Trigonal AuCoIn2 from first principles

AuCoIn2 was derived from AuCuIn2 (P3m1; itself made from Cu by substitution) by replacing Cu by Co.

Structure relaxed by PBEsol in the program VASP.

Computing times, on virtual CPUs of a shared Intel Xeon server
Method | k-points | One run
PBEsol (VASP) | 13×13×4 | 3 min on 1 CPU
One run is the wall time to compute the 4-atom cell from scratch, at fixed geometry with those k-points, plus any analysis of its bands, orbitals and charges, which differs between methods.

A machine-learned potential finds that this structure, once disturbed, distorts and gains at least 174 meV per atom. In a related crystal, the mean Fermi velocity still moved on a denser k-mesh. The Fermi velocity is from interpolated bands, which at times puts it 10 to 20% too low. The density of states is a broadened average over interpolated bands, and can be 20% or more from the value at the Fermi level itself. Bulk AuCoIn2 was computed with parallel spins. At its relaxed geometry under PBEsol, the lower of two antiparallel starts ends within 15 meV per magnetic atom, so the true order is left open.

The crystal is trigonal (P3m1). Its primitive cell in extended XYZ format, in Å:
4
Lattice="3.1467 0 0 -1.5734 2.7252 0 0 0 8.6771" pbc="T T T"
Co 0 0 8.618
In 0 1.817 1.824
In 0 0 4.502
Au 1.573 0.908 6.748

In PBEsol it is unstable against its elements.

Property | PBEsol
Formation energy (eV/atom) | 0.251
Spin moment per atom (μB) | 0.31
Volume per atom (Å³) | 18.60
Density of states at E_F (states/eV per atom) | 0.86
Mean Fermi velocity (10⁵ m/s) | 2.8

It has no band gap in PBEsol, and the states at the Fermi level are mainly Co d. The machine-learned potential MACE-MPA-0 has no result, as its cell changes shape by over a third as it relaxes.